Orthorhombic Hf3V5N8 from first principles

This crystal was modelled from Hf3Nb5N8 (Pmm2; itself made from NbN by substitution) by replacing Nb by V.

How was it computed?
PBEsol: plane-wave DFT, gave the structure
PET-OMat-S: machine-learned potential, relaxed for itself

Computing times, on virtual CPUs of a shared Intel Xeon (Granite Rapids) server
Method | k-points | One run
PBEsol | 10×3×6 | 3.5 min on 1 CPU
PET-OMat-S | n/a | under 1 s on 1 CPU
One run is the wall time to compute the 16-atom cell from scratch, at fixed geometry with those k-points, plus any analysis of its bands, orbitals and charges, which differs between methods.

The density of states is a broadened average over interpolated bands, and can be 20% or more from the value at the Fermi level itself.

Where are the atoms?
data_Hf3V5N8
_symmetry_space_group_name_H-M 'Pmm2'
_symmetry_Int_Tables_number 25
_cell_length_a 2.909
_cell_length_b 10.473
_cell_length_c 4.991
_cell_angle_alpha 90
_cell_angle_beta 90
_cell_angle_gamma 90
loop_
_atom_site_label
_atom_site_fract_x
_atom_site_fract_y
_atom_site_fract_z
N1 0 0.3768 0.9833
N2 0 0.1165 0.9879
N3 0.5 0.3699 0.5212
N4 0.5 0.1189 0.5085
V1 0 0 0.3378
V2 0.5 0.5 0.8384
V3 0 0.2482 0.6633
V4 0.5 0 0.827
Hf1 0 0.5 0.3421
Hf2 0.5 0.2465 0.1631

What does the calculation predict?
Method | Formation energy (eV/atom) | Volume per atom (Å³) | Bulk modulus (GPa) | Density of states within 0.4 eV of E_F (states/eV per atom)
PBEsol | −1.378 | 9.50 | n/a | 0.47
PET-OMat-S | −1.273 | 9.79 | 272 | n/a

It has no band gap in PBEsol, and the states at the Fermi level are mainly V d.

What is known of its stability?
At 0 K, PET-OMat-S finds no imaginary vibration in a supercell of 64 atoms.